Relaxed structures: SnGe4SiN8

One point defect at a time was put into SnGe4SiN8: N vacancy (next to 3 Ge and 1 Sn); Sn-on-Ge antisite; O interstitial. The perfect cell has 28 atoms. Its lattice was held, and the atoms relaxed.

A neutral N vacancy (next to 3 Ge and 1 Sn) in SnGe4SiN8 (F-43m), 28-atom cell, relaxed in r2SCAN:
27
Lattice="0 4.1473 4.1473 0 4.1473 -4.1473 -8.2946 0 0" pbc="T T T"
Ge -7.225 3.157 -3.06
N -7.23 3.069 -1.078
Ge -3.156 5.16 -1.054
N -1.049 5.193 -1.087
Ge -7.225 1.087 -0.99
Ge -5.177 3.134 -1.014
N -5.088 5.084 -0.951
N -3.229 3.21 -0.937
Si -4.154 0.008 0.008
Si -8.291 4.147 -0.001
N -7.32 0.923 0.923
N -5.088 3.197 0.937
N -3.21 5.051 0.904
N -0.869 7.347 0.871
Ge -0.992 1.022 1.022
Ge -3.156 3.094 1.012
N -1.049 3.061 1.046
N -7.219 5.196 1.049
Ge -5.166 5.152 1.005
N -3.053 1.051 1.051
N -5.196 7.217 1.056
Sn -2.051 6.207 2.059
Sn -6.413 2.274 2.274
N -3.085 3.083 3.083
Ge -1.14 3.11 3.11
N -5.196 5.203 3.069
N -0.869 5.018 3.2

A neutral N vacancy (next to 3 Ge and 1 Sn) in SnGe4SiN8 (F-43m), 28-atom cell, relaxed in PBEsol:
27
Lattice="0 4.1538 4.1538 0 4.1538 -4.1538 -8.3076 0 0" pbc="T T T"
Ge -7.235 3.16 -3.06
N -7.242 3.077 -1.077
Ge -3.16 5.171 -1.057
N -1.048 5.2 -1.089
Ge -7.235 1.094 -0.994
Ge -5.189 3.139 -1.014
N -5.099 5.095 -0.953
N -3.236 3.215 -0.939
Si -4.162 0.005 0.005
Si 0.001 4.152 -0.001
N -7.329 0.924 0.924
N -5.099 3.201 0.941
N -3.213 5.059 0.905
N -0.867 7.357 0.871
Ge -0.994 1.023 1.023
Ge -3.16 3.097 1.017
N -1.048 3.065 1.046
Ge -5.175 5.162 1.008
N -3.056 1.05 1.05
N -7.231 5.207 1.053
N -5.207 7.227 1.054
Sn -2.051 6.218 2.064
Sn -6.43 2.284 2.284
N -3.09 3.088 3.088
Ge -1.138 3.11 3.11
N -5.207 5.208 3.073
N -0.867 5.025 3.204

A neutral Sn-on-Ge antisite in SnGe4SiN8 (F-43m), 28-atom cell, relaxed in r2SCAN:
28
Lattice="0 4.1473 4.1473 0 4.1473 -4.1473 -8.2946 0 0" pbc="T T T"
Si -4.155 4.125 -4.125
N -0.89 3.219 -3.219
N -7.369 5.056 -3.233
Ge -7.255 3.118 -3.118
N -5.249 3.084 -3.084
N -3.068 5.12 -3.07
Ge -0.998 5.148 -3.108
Sn -2.06 2.084 -2.084
N -5.213 1.06 -1.06
N -7.231 3.084 -1.084
Ge -5.204 3.132 -1.052
N -1.058 5.209 -1.062
Ge -7.259 1.029 -1.029
N -3.259 3.245 -1.011
Ge -3.129 5.171 -1.024
N -3.068 7.217 -0.973
Ge -0.998 7.255 -1.001
N -0.922 0.916 -0.916
N -5.078 5.084 -0.937
N -7.369 7.38 -0.908
Si -8.261 4.145 0.003
N -5.179 3.261 0.886
N -3.259 5.158 0.902
Ge -5.204 5.199 1.016
Sn -3.103 3.095 1.052
N -0.953 3.069 1.078
N -7.231 5.232 1.064
Sn -6.252 2.08 2.067

A neutral Sn-on-Ge antisite in SnGe4SiN8 (F-43m), 28-atom cell, relaxed in PBEsol:
28
Lattice="0 4.1538 4.1538 0 4.1538 -4.1538 -8.3076 0 0" pbc="T T T"
Si -4.163 4.132 -4.132
N -0.891 3.224 -3.224
N -7.381 5.063 -3.239
Ge -7.266 3.122 -3.122
N -5.257 3.089 -3.089
N -3.071 5.126 -3.074
Ge -1.001 5.158 -3.111
Sn -2.062 2.087 -2.087
N -5.22 1.061 -1.061
N -7.244 3.089 -1.086
Ge -5.213 3.135 -1.055
N -1.059 5.216 -1.063
Ge -7.269 1.033 -1.033
N -3.265 3.251 -1.013
Ge -3.131 5.181 -1.027
N -3.071 7.228 -0.973
Ge -1.001 7.265 -1.004
N -0.923 0.918 -0.918
N -5.085 5.092 -0.938
N -7.381 7.392 -0.91
Si -8.274 4.152 0.002
N -5.188 3.267 0.887
N -3.265 5.167 0.903
Ge -5.213 5.209 1.018
Sn -3.108 3.1 1.054
N -0.953 3.073 1.081
N -7.244 5.24 1.065
Sn -6.262 2.083 2.071

A neutral O interstitial in SnGe4SiN8 (F-43m), 28-atom cell, relaxed in r2SCAN:
29
Lattice="0 4.1473 4.1473 0 4.1473 -4.1473 -8.2946 0 0" pbc="T T T"
Si -3.888 3.903 -3.876
N -0.942 3.201 -3.172
N -7.385 5.067 -3.22
Ge -7.322 3.123 -3.111
N -5.201 3.099 -3.098
Ge -1.024 5.159 -3.032
N -2.961 5.13 -2.895
Sn -2.119 2.04 -2.003
N -5.497 1.33 -1.323
Ge -5.278 3.235 -1.07
Ge -7.387 1.067 -1.028
N -7.312 3.139 -1.049
N -1.045 5.196 -0.994
N -3.007 7.096 -0.955
Ge -1.039 7.23 -0.985
N -0.983 0.895 -0.853
N -3.272 3.217 -0.867
N -5.079 5.114 -0.937
Ge -3.051 5.129 -0.939
O -4.41 0.969 -0.607
Si -0.04 4.16 0.033
N -5.1 3.232 0.918
N -3.271 5.023 0.995
Ge -5.245 5.21 0.958
Ge -3.157 3.07 1.069
N -1.084 3.071 1.114
N -7.296 5.235 1.057
Sn -6.26 2.107 2.072
N -7.397 3.253 3.248

A neutral O interstitial in SnGe4SiN8 (F-43m), 28-atom cell, relaxed in PBEsol:
29
Lattice="0 4.1538 4.1538 0 4.1538 -4.1538 -8.3076 0 0" pbc="T T T"
Si -3.888 3.901 -3.878
N -0.944 3.207 -3.182
N -7.394 5.072 -3.226
Ge -7.33 3.123 -3.119
Ge -1.021 5.168 -3.036
N -2.961 5.139 -2.901
Sn -2.119 2.045 -2.011
N -5.499 1.324 -1.317
N -7.327 3.145 -1.052
Ge -5.293 3.242 -1.079
Ge -7.397 1.073 -1.033
N -1.048 5.206 -0.994
N -3.018 7.11 -0.964
Ge -1.042 7.243 -0.992
N -0.985 0.897 -0.855
N -3.281 3.22 -0.874
N -5.082 5.125 -0.943
Ge -3.054 5.137 -0.941
O -4.438 1.002 -0.554
Si -0.04 4.167 0.035
N -5.109 3.237 0.912
N -3.275 5.025 0.999
Ge -5.249 5.214 0.963
N -5.213 7.248 1.047
Ge -3.163 3.065 1.066
N -1.084 3.076 1.113
N -7.303 5.242 1.06
Sn -6.27 2.112 2.073
N -7.409 3.258 3.25
